Relaxed structures: Si4Ge3C

The amount of Al in Si4Ge3C was varied, by putting it in place of one Si atom in cells of 32, 16 and 8 atoms. In each cell the atoms and the lattice relaxed.

Al substituting for Si in Si4Ge3C (P-43m), 6.25% Al, relaxed in PBEsol (Quantum ESPRESSO):
{"group": "R3m", "cell": {"a": 14.77, "c": 9.143}, "sites": [["Al", "3a", 0, 0, 0.9574], ["C", "3a", 0, 0, 0.732], ["C", "9b", 0.0003, 0.5001, 0.752], ["Ge", "9b", 0.0841, 0.1683, 0.4148], ["Ge", "9b", 0.1663, 0.0831, 0.0901], ["Ge", "18c", 0.0843, 0.4175, 0.4189], ["Si", "9b", 0.074, 0.1481, 0.6708], ["Si", "9b", 0.1669, 0.3337, 0.3043], ["Si", "9b", 0.1866, 0.0933, 0.3444], ["Si", "18c", 0.0186, 0.2591, 0.0113]]}

Al substituting for Si in Si4Ge3C (P-43m), 12.5% Al, relaxed in PBEsol (Quantum ESPRESSO):
{"group": "R3m", "cell": {"a": 7.354, "c": 18.517}, "sites": [["Al", "3a", 0, 0, 0.0233], ["C", "3a", 0, 0, 0.1324], ["C", "3a", 0, 0, 0.6242], ["Ge", "9b", 0.0005, 0.5003, 0.1232], ["Ge", "9b", 0.0053, 0.5026, 0.6216], ["Si", "3a", 0, 0, 0.5144], ["Si", "9b", 0.1855, 0.3709, 0.3276], ["Si", "9b", 0.1859, 0.3719, 0.8294]]}

Al substituting for Si in Si4Ge3C (P-43m), 25% Al, relaxed in PBEsol (Quantum ESPRESSO):
{"group": "R3m", "cell": {"a": 7.286, "c": 9.48}, "sites": [["Al", "3a", 0, 0, 0.0483], ["C", "3a", 0, 0, 0.2631], ["Ge", "9b", 0.1702, 0.3403, 0.5724], ["Si", "9b", 0.0376, 0.5188, 0.9905]]}
